Relaxed structures: RuFe

Biaxial strain was applied to RuFe in the (001) plane. Positive strain is tensile. Indices refer to the conventional cell of the ordered crystal (Cm). On the cubic axes of the simpler crystal in which Fe and Ru aren't told apart, (001) is of the type {311}. The atoms and the rest of the lattice relaxed, so that the only stress is the imposed one.

RuFe (Cm), -1% biaxial strain in the (001) plane, relaxed in PBEsol (Quantum ESPRESSO) (doubtful):
{"group": "Cm", "cell": {"a": 8.365, "b": 2.548, "c": 7.205, "beta": 114.89}, "sites": [["Fe", "2a", 0.335, 0, 0.6731], ["Fe", "2a", 0.3357, 0, 0.1633], ["Fe", "2a", 0.4961, 0.5, 0.9974], ["Ru", "2a", 0.165, 0.5, 0.3223], ["Ru", "2a", 0.1702, 0.5, 0.8431], ["Ru", "2a", 0.4979, 0.5, 0.5008]]}

RuFe (Cm), -0.5% biaxial strain in the (001) plane, relaxed in PBEsol (Quantum ESPRESSO) (doubtful):
{"group": "Cm", "cell": {"a": 8.407, "b": 2.561, "c": 7.174, "beta": 114.91}, "sites": [["Fe", "2a", 0.3349, 0, 0.673], ["Fe", "2a", 0.3361, 0, 0.1635], ["Fe", "2a", 0.4958, 0.5, 0.9971], ["Ru", "2a", 0.1653, 0.5, 0.3226], ["Ru", "2a", 0.1701, 0.5, 0.8433], ["Ru", "2a", 0.4978, 0.5, 0.5005]]}

RuFe (Cm), +0.5% biaxial strain in the (001) plane, relaxed in PBEsol (Quantum ESPRESSO) (doubtful):
{"group": "Cm", "cell": {"a": 8.492, "b": 2.586, "c": 7.117, "beta": 114.96}, "sites": [["Fe", "2a", 0.3345, 0, 0.6729], ["Fe", "2a", 0.337, 0, 0.1639], ["Fe", "2a", 0.495, 0.5, 0.9963], ["Ru", "2a", 0.1659, 0.5, 0.3232], ["Ru", "2a", 0.17, 0.5, 0.8437], ["Ru", "2a", 0.4976, 0.5, 0.4999]]}

RuFe (Cm), +1% biaxial strain in the (001) plane, relaxed in PBEsol (Quantum ESPRESSO) (doubtful):
{"group": "Cm", "cell": {"a": 8.534, "b": 2.599, "c": 7.089, "beta": 115.0}, "sites": [["Fe", "2a", 0.3343, 0, 0.6728], ["Fe", "2a", 0.3375, 0, 0.1642], ["Fe", "2a", 0.4946, 0.5, 0.9959], ["Ru", "2a", 0.1661, 0.5, 0.3235], ["Ru", "2a", 0.1699, 0.5, 0.8439], ["Ru", "2a", 0.4975, 0.5, 0.4997]]}

RuFe (Cm), +1% biaxial strain in the (001) plane, other dimensions held, relaxed in PBEsol (Quantum ESPRESSO) (doubtful):
{"group": "Cm", "cell": {"a": 8.534, "b": 2.599, "c": 7.157, "beta": 115.15}, "sites": [["Fe", "2a", 0.3347, 0, 0.673], ["Fe", "2a", 0.3365, 0, 0.1639], ["Fe", "2a", 0.4954, 0.5, 0.9964], ["Ru", "2a", 0.1658, 0.5, 0.3235], ["Ru", "2a", 0.17, 0.5, 0.8435], ["Ru", "2a", 0.4976, 0.5, 0.4997]]}
